Computed properties of MgHfTa2O8 (P2)

This crystal was modelled from MgTiTa2O8 (P2; itself made from ScTaO4 by substitution) by replacing Ti by Hf.

We optimised the atoms and lattice with plane-wave PBEsol, keeping the symmetry. We then ran the hybrid HSE06 on the result. For comparison we relaxed it with the machine-learned potential MACE-MPA-0 and r2SCAN.

Computing times, on virtual CPUs of a shared Intel Xeon (Granite Rapids) server
Method | k-points | One run
PBEsol | 5×4×5 | 1.9 min on 1 CPU
r2SCAN | 5×4×5 | 2.4 min on 4 CPUs
HSE06 | 3×3×3 | 4.5 min on 1 CPU
MACE-MPA-0 | n/a | under 1 s on 1 CPU
One run is the wall time to compute the 12-atom cell from scratch, at fixed geometry with those k-points, plus any analysis of its bands, orbitals and charges, which differs between methods.

The crystal is monoclinic (P2). Its primitive cell in extended XYZ format, in Å:
12
Lattice="4.7776 0 0.0029 0 5.6935 0 -0.1218 0 5.0792" pbc="T T T"
O 1.046 5.058 0.913
O 1.259 2.191 0.789
O 3.61 5.058 4.169
O 3.479 3.526 1.734
O 3.397 2.191 4.293
O 0.938 0.598 3.481
O 1.176 3.526 3.348
O 3.718 0.598 1.601
Mg 2.328 1.837 2.541
Hf 2.389 3.806 0.001
Ta 0 1.034 0
Ta -0.061 4.737 2.54

Hf has 6 O at 2.05 to 2.12 Å; Mg has 6 O at 2.08 to 2.20 Å; Ta has 6 O at 1.88 to 2.17 Å.

At 0 K, PBEsol finds no imaginary vibration at the zone centre.

Band gap (eV): PBEsol gives 3.98, HSE06 gives 5.62, r2SCAN gives 4.51
Formation energy (eV/atom): PBEsol gives −3.081, MACE-MPA-0 gives −3.215
Volume per atom (Å³): PBEsol gives 11.51, MACE-MPA-0 gives 11.91, r2SCAN gives 11.56
Bulk modulus (GPa): PBEsol gives 172, MACE-MPA-0 gives 158
Harmonic-mean electron mass (m_e): PBEsol gives 1.226
Harmonic-mean hole mass (m_e): PBEsol gives 2.24

In PBEsol the gap is direct; the valence edge is mainly O p; the conduction edge is mainly Ta d.